Relaxed structures: In2Ga2PAs3

In In2Ga2PAs3, one As atom in 12 (site 6 of 6) was replaced by N, Si or Sn. All runs used one cell of 32 atoms, in which the atoms and the lattice relaxed.

N substituting for As (site 6 of 6) in In2Ga2PAs3 (Pm), 1 in 12, relaxed in r2SCAN:
32
Lattice="0 -8.1307 0 -7.0909 -4.0654 -0.0431 2.3095 4.0654 -13.287" pbc="T T T"
As -3.622 -2.033 -12.68
As -3.697 -6.098 -12.604
P 0.039 -4.026 -12.502
P 0.039 -0.04 -12.502
Ga 1.112 2.033 -11.816
In -2.361 -4.072 -11.688
Ga 1.099 -2.033 -11.692
In -2.361 0.007 -11.688
As 1.041 2.033 -9.261
As 1.036 -2.033 -9.238
As -2.301 -4.064 -9.092
As -2.301 -0.001 -9.092
In -4.765 -8.116 -8.306
Ga -1.232 -6.098 -8.267
In -4.765 -4.08 -8.306
Ga -1.208 -2.033 -8.288
As -1.286 -2.033 -5.852
As -1.395 -6.098 -5.776
As -4.64 -8.082 -5.684
As -4.64 -4.114 -5.684
Ga -3.573 -2.033 -4.993
In -0.023 -4.096 -4.911
In -0.023 0.03 -4.911
Ga -3.605 -6.098 -4.582
N -3.667 -6.098 -2.564
As -3.638 -2.033 -2.557
P 0.086 -4.056 -2.4
P 0.086 -0.01 -2.4
Ga -5.636 -6.098 -1.865
Ga -5.969 -10.163 -1.78
In -2.466 -7.92 -1.773
In -2.466 -4.276 -1.773

N substituting for As (site 6 of 6) in In2Ga2PAs3 (Pm), 1 in 12, relaxed in PBEsol:
32
Lattice="0 -8.11 0 -7.0681 -4.055 -0.0383 2.3109 4.055 -13.2461" pbc="T T T"
As -3.676 -6.082 -12.565
As -3.603 -2.027 -12.64
P 0.046 -4.016 -12.464
P 0.046 -0.039 -12.464
Ga 1.114 2.027 -11.784
In -2.345 -4.062 -11.651
Ga 1.102 -2.027 -11.658
In -2.345 0.007 -11.651
As 1.038 -2.027 -9.211
As 1.044 2.028 -9.237
As -2.288 -4.053 -9.063
As -2.288 -0.002 -9.063
In -4.744 -8.095 -8.277
In -4.744 -4.07 -8.277
Ga -1.198 -2.027 -8.258
Ga -1.221 -6.082 -8.24
As -1.394 -6.082 -5.757
As -1.275 -2.027 -5.828
As -4.622 -8.058 -5.662
As -4.622 -4.107 -5.662
Ga -3.558 -2.027 -4.977
In -0.021 -4.089 -4.89
In -0.021 0.034 -4.89
Ga -3.591 -6.082 -4.558
N -3.647 -6.082 -2.546
As -3.623 -2.027 -2.545
P 0.086 -4.04 -2.387
P 0.086 -0.015 -2.387
Ga -5.612 -6.082 -1.859
Ga -5.951 -10.137 -1.776
In -2.456 -7.898 -1.765
In -2.456 -4.267 -1.765

N substituting for As (site 6 of 6) in In2Ga2PAs3 (Pm), 1 in 12, relaxed in r2SCAN+rVV10:
32
Lattice="0 -8.0982 0 -7.0645 -4.0491 -0.0439 2.299 4.0491 -13.2361" pbc="T T T"
As -3.686 -6.074 -12.557
As -3.61 -2.025 -12.633
P 0.038 -4.01 -12.456
P 0.038 -0.039 -12.456
Ga 1.107 2.025 -11.775
In -2.354 -4.057 -11.642
Ga 1.093 -2.025 -11.647
In -2.354 0.007 -11.642
As 1.03 -2.025 -9.204
As 1.035 2.025 -9.23
As -2.294 -4.048 -9.056
As -2.294 -0.001 -9.056
In -4.749 -8.084 -8.274
In -4.749 -4.063 -8.274
Ga -1.204 -2.025 -8.256
Ga -1.227 -6.074 -8.235
As -1.394 -6.074 -5.755
As -1.282 -2.025 -5.83
As -4.622 -8.048 -5.663
As -4.622 -4.099 -5.663
Ga -3.56 -2.025 -4.975
In -0.024 -4.08 -4.891
In -0.024 0.031 -4.891
Ga -3.593 -6.074 -4.564
N -3.654 -6.074 -2.554
As -3.624 -2.025 -2.546
P 0.085 -4.036 -2.387
P 0.085 -0.013 -2.387
Ga -5.615 -6.074 -1.86
Ga -5.947 -10.123 -1.775
In -2.458 -7.886 -1.768
In -2.458 -4.261 -1.768

Si substituting for As (site 6 of 6) in In2Ga2PAs3 (Pm), 1 in 12, relaxed in r2SCAN:
32
Lattice="0 -8.1152 0 -7.2202 -4.0576 -0.061 2.3193 4.0576 -13.5119" pbc="T T T"
As -3.803 -6.086 -12.818
As -3.815 -2.029 -12.826
P 0.025 -4.061 -12.63
P 0.025 0.003 -12.63
In -2.43 -4.049 -11.91
Ga 1.088 -2.029 -11.869
In -2.43 -0.008 -11.91
Ga 1.094 2.029 -11.875
As 1.028 -2.029 -9.391
As 1.023 2.029 -9.404
As -2.376 -4.056 -9.283
As -2.376 -0.001 -9.283
In -4.869 -8.122 -8.499
Ga -1.248 -6.086 -8.455
In -4.869 -4.051 -8.499
Ga -1.25 -2.029 -8.447
As -1.349 -6.086 -5.992
As -1.337 -2.029 -5.972
As -4.773 -8.11 -5.892
As -4.773 -4.063 -5.892
Ga -3.64 -2.029 -5.084
Ga -3.627 -6.086 -5.034
In -0.027 -4.069 -4.984
In -0.027 0.012 -4.984
Si -3.768 -6.086 -2.645
As -3.708 -2.029 -2.606
P 0.069 -4.054 -2.441
P 0.069 -0.004 -2.441
Ga -6.067 -10.144 -1.787
Ga -6.018 -6.086 -1.795
In -2.359 -8.03 -1.669
In -2.359 -4.143 -1.669

Si substituting for As (site 6 of 6) in In2Ga2PAs3 (Pm), 1 in 12, relaxed in PBEsol:
32
Lattice="0 -8.0837 0 -7.201 -4.0419 -0.0594 2.3158 4.0419 -13.4727" pbc="T T T"
As -3.791 -6.063 -12.781
As -3.803 -2.021 -12.791
P 0.027 -4.044 -12.596
P 0.027 0.003 -12.596
In -2.418 -4.033 -11.877
In -2.418 -0.008 -11.877
Ga 1.086 -2.021 -11.837
Ga 1.092 2.021 -11.844
As 1.028 -2.021 -9.365
As 1.021 2.021 -9.38
As -2.37 -4.04 -9.258
As -2.37 -0.002 -9.258
In -4.854 -8.092 -8.472
In -4.854 -4.034 -8.472
Ga -1.241 -6.063 -8.429
Ga -1.243 -2.021 -8.419
As -1.343 -6.063 -5.973
As -1.331 -2.021 -5.952
As -4.76 -8.077 -5.873
As -4.76 -4.049 -5.873
Ga -3.628 -2.021 -5.064
Ga -3.614 -6.063 -5.017
In -0.025 -4.054 -4.965
In -0.025 0.012 -4.965
Si -3.76 -6.063 -2.635
As -3.694 -2.021 -2.593
P 0.067 -4.038 -2.432
P 0.067 -0.004 -2.432
Ga -6.049 -10.105 -1.784
Ga -6.006 -6.063 -1.791
In -2.352 -7.995 -1.664
In -2.352 -4.13 -1.664

Si substituting for As (site 6 of 6) in In2Ga2PAs3 (Pm), 1 in 12, relaxed in r2SCAN+rVV10:
32
Lattice="0 -8.0782 0 -7.1958 -4.0391 -0.063 2.3073 4.0391 -13.4623" pbc="T T T"
As -3.795 -6.059 -12.773
As -3.808 -2.02 -12.782
P 0.022 -4.042 -12.584
P 0.022 0.003 -12.584
In -2.425 -4.031 -11.867
In -2.425 -0.008 -11.867
Ga 1.081 -2.02 -11.826
Ga 1.087 2.02 -11.831
As 1.021 -2.02 -9.358
As 1.016 2.02 -9.371
As -2.371 -4.038 -9.25
As -2.371 -0.001 -9.25
In -4.854 -8.086 -8.469
In -4.854 -4.032 -8.469
Ga -1.245 -6.059 -8.425
Ga -1.247 -2.02 -8.416
As -1.347 -6.059 -5.973
As -1.335 -2.02 -5.951
As -4.758 -8.073 -5.872
As -4.758 -4.044 -5.872
Ga -3.629 -2.02 -5.066
Ga -3.616 -6.059 -5.019
In -0.028 -4.051 -4.966
In -0.028 0.012 -4.966
Si -3.759 -6.059 -2.638
As -3.695 -2.02 -2.596
P 0.068 -4.035 -2.431
P 0.068 -0.004 -2.431
Ga -6.046 -10.098 -1.783
Ga -6 -6.059 -1.79
In -2.352 -7.992 -1.664
In -2.352 -4.125 -1.664

Sn substituting for As (site 6 of 6) in In2Ga2PAs3 (Pm), 1 in 12, relaxed in r2SCAN:
32
Lattice="0 -8.174 0 -7.2382 -4.087 -0.0495 2.3474 4.087 -13.6192" pbc="T T T"
As -3.793 -6.131 -12.902
As -3.83 -2.044 -12.868
P 0.05 -4.103 -12.678
P 0.05 0.016 -12.678
In -2.427 -4.082 -11.985
In -2.427 -0.005 -11.985
Ga 1.112 -2.044 -11.941
Ga 1.105 2.044 -11.902
As 1.053 -2.044 -9.46
As 1.044 2.044 -9.465
As -2.366 -4.087 -9.35
As -2.366 0 -9.35
In -4.873 -8.188 -8.579
In -4.873 -4.073 -8.579
Ga -1.231 -6.131 -8.543
Ga -1.243 -2.044 -8.527
As -1.296 -6.131 -6.08
As -4.783 -8.189 -5.969
As -4.783 -4.072 -5.969
As -1.324 -2.044 -6.029
Ga -3.613 -6.131 -5.261
Ga -3.633 -2.044 -5.142
In -0.025 -4.087 -5.042
In -0.025 0 -5.042
Sn -3.763 -6.131 -2.696
As -3.713 -2.044 -2.631
P 0.08 -4.088 -2.475
P 0.08 0.001 -2.475
Ga -6.079 -10.218 -1.765
Ga -6.161 -6.131 -1.712
In -2.307 -8.193 -1.594
In -2.307 -4.068 -1.594

Sn substituting for As (site 6 of 6) in In2Ga2PAs3 (Pm), 1 in 12, relaxed in PBEsol:
32
Lattice="0 -8.1484 0 -7.218 -4.0742 -0.047 2.3453 4.0742 -13.5706" pbc="T T T"
As -3.778 -6.111 -12.855
As -3.815 -2.037 -12.821
P 0.052 -4.089 -12.633
P 0.052 0.015 -12.633
In -2.415 -4.069 -11.944
Ga 1.111 -2.037 -11.902
In -2.415 -0.005 -11.944
Ga 1.104 2.037 -11.864
As 1.054 -2.037 -9.426
As 1.045 2.037 -9.432
As -2.359 -4.074 -9.317
As -2.359 0 -9.317
In -4.857 -8.162 -8.545
Ga -1.224 -6.111 -8.513
In -4.857 -4.06 -8.545
Ga -1.237 -2.037 -8.496
As -1.283 -6.111 -6.055
As -1.318 -2.037 -6.006
As -4.768 -8.163 -5.942
As -4.768 -4.06 -5.942
Ga -3.595 -6.111 -5.244
Ga -3.62 -2.037 -5.117
In -0.022 -4.072 -5.018
In -0.022 -0.002 -5.018
Sn -3.756 -6.111 -2.685
As -3.699 -2.037 -2.616
P 0.078 -4.076 -2.465
P 0.078 0.001 -2.465
Ga -6.061 -10.186 -1.761
Ga -6.147 -6.111 -1.708
In -2.3 -8.163 -1.588
In -2.3 -4.06 -1.588

Sn substituting for As (site 6 of 6) in In2Ga2PAs3 (Pm), 1 in 12, relaxed in r2SCAN+rVV10:
32
Lattice="0 -8.138 0 -7.2106 -4.069 -0.0509 2.3356 4.069 -13.5676" pbc="T T T"
As -3.782 -6.104 -12.855
As -3.82 -2.035 -12.82
P 0.047 -4.084 -12.629
P 0.047 0.015 -12.629
In -2.421 -4.064 -11.941
Ga 1.106 -2.035 -11.896
In -2.421 -0.005 -11.941
Ga 1.098 2.035 -11.857
As 1.046 -2.035 -9.424
As 1.038 2.035 -9.43
As -2.358 -4.069 -9.316
As -2.358 0 -9.316
In -4.856 -8.152 -8.548
Ga -1.228 -6.104 -8.512
In -4.856 -4.055 -8.548
Ga -1.24 -2.035 -8.495
As -1.291 -6.104 -6.059
As -1.321 -2.035 -6.008
As -4.766 -8.154 -5.947
As -4.766 -4.053 -5.947
Ga -3.6 -6.104 -5.246
Ga -3.62 -2.035 -5.122
In -0.026 -4.069 -5.021
In -0.026 0 -5.021
Sn -3.751 -6.104 -2.69
As -3.699 -2.035 -2.621
P 0.08 -4.071 -2.465
P 0.08 0.002 -2.465
Ga -6.054 -10.173 -1.76
Ga -6.139 -6.104 -1.706
In -2.3 -8.155 -1.588
In -2.3 -4.052 -1.588
